Computed properties of TlGaAlSb3 (Imm2)

This crystal was derived from InGaAlP3 (Imm2; itself made from InGaAlSb3 by substitution) by replacing P by Sb, then replacing In by Tl.

Method
PBEsol: plane-wave DFT (VASP), gave the structure
SevenNet-0: machine-learned potential, relaxed for itself

Computing times, on virtual CPUs of a shared server
Method | k-points | One run
PBEsol (VASP) | 9×9×9 | 4.4 min on 1 CPU
SCAN (VASP) | 9×9×9 | 10 min on 2 CPUs
SevenNet-0 | n/a | under 1 s on 1 CPU
One run is the wall time to compute the 6-atom cell from scratch, at fixed geometry with those k-points, plus any analysis of its bands, orbitals and charges, which differs between methods.

Properties
Method | Formation energy (eV/atom) | Volume per atom (Å³) | Bulk modulus (GPa)
PBEsol | −0.002 | 31.34 | n/a
SevenNet-0 | −0.071 | 33.12 | 43

It has no band gap in PBEsol.

Stability
At 0 K, SevenNet-0 finds no imaginary vibration in a supercell of 24 atoms.

Structure
The crystal is orthorhombic (Imm2). Its primitive cell in fractional coordinates:
a, b, c = 4.445, 4.454, 10.005 Å; α, β, γ = 102.86°, 102.83°, 90°
Al 0.6625 0.6625 0.3249
Sb 0.7407 0.2407 0.4815
Sb 0.4262 0.9262 0.8524
Sb 0.0827 0.5827 0.1655
Ga 0.004 0.004 0.0081
Tl 0.3338 0.3338 0.6677

Al has 4 Sb at 2.68 to 2.69 Å; Tl has 4 Sb at 2.84 Å; Ga has 4 Sb at 2.67 to 2.68 Å.